Tetragonal Al5N3Sb2 from first principles

This crystal was built from In5N3As2 (I4/mmm; itself made from InN by substitution) by replacing In by Al, then replacing As by Sb.

The geometry is from r2SCAN (VASP, 520 eV cutoff) under symmetry constraints. Single-point runs followed with the hybrid HSE06 (VASP). Values from PBEsol (VASP) and SOGGA (VASP) follow a separate relaxation.

Computing times, on virtual CPUs of a shared Intel Xeon server
Method | k-points | One run
r2SCAN (VASP) | 9×9×9 | 6.3 min on 1 CPU
PBEsol (VASP) | 9×9×9 | 2.4 min on 1 CPU
SOGGA (VASP) | 9×9×9 | 2.9 min on 1 CPU
r2SCAN+D4 (VASP) | 9×9×9 | 14 min on 1 CPU
HSE06 (VASP) | 10×10×10 | 87 min on 16 CPUs
One run is the wall time to compute the 10-atom cell from scratch, at fixed geometry with those k-points, plus any analysis of its bands, orbitals and charges, which differs between methods. HSE06 (VASP) takes its exact exchange from every second k-point along each axis.

An atom moved by 1.0 Å as the cell relaxed, so its bonds may not be those that it was built with. The cell's proportions changed by 66% as it relaxed. A machine-learned potential finds that this structure, once disturbed, distorts and gains at least 104 meV per atom. HSE06 tends to make a metal's bands too wide and its moments too large, so a GGA is often nearer to measurement. SOGGA is a GGA for solids, which keeps the gradient expansion to second order. The density of states is a broadened average over interpolated bands, and can be 20% or more from the value at the Fermi level itself.

Property | r2SCAN | HSE06 | PBEsol | SOGGA
Formation energy (eV/atom) | −0.420 | n/a | −0.411 | −0.389
Volume per atom (Å³) | 15.58 | n/a | 15.03 | 14.62
Density of states at E_F (states/eV per atom) | 0.33 | 0.18 | 0.38 | 0.37

It has no band gap in r2SCAN. It has none in HSE06 either. With 12×12×12 k-points in place of 9×9×9, r2SCAN gives a density of states at E_F of 0.24 states/eV per atom. The machine-learned potential SevenNet-0 has no result, as it relaxes the parent to another structure.

Tetragonal, I4/mmm (No. 139), with a = 2.807 Å, c = 39.540 Å
N 2b (0, 0, 1/2), 4e (0, 0, 0.2768)
Sb 4e (0, 0, 0.1319)
Al 4e (0, 0, 0.4445), 2a (0, 0, 0), 4e (0, 0, 0.2250)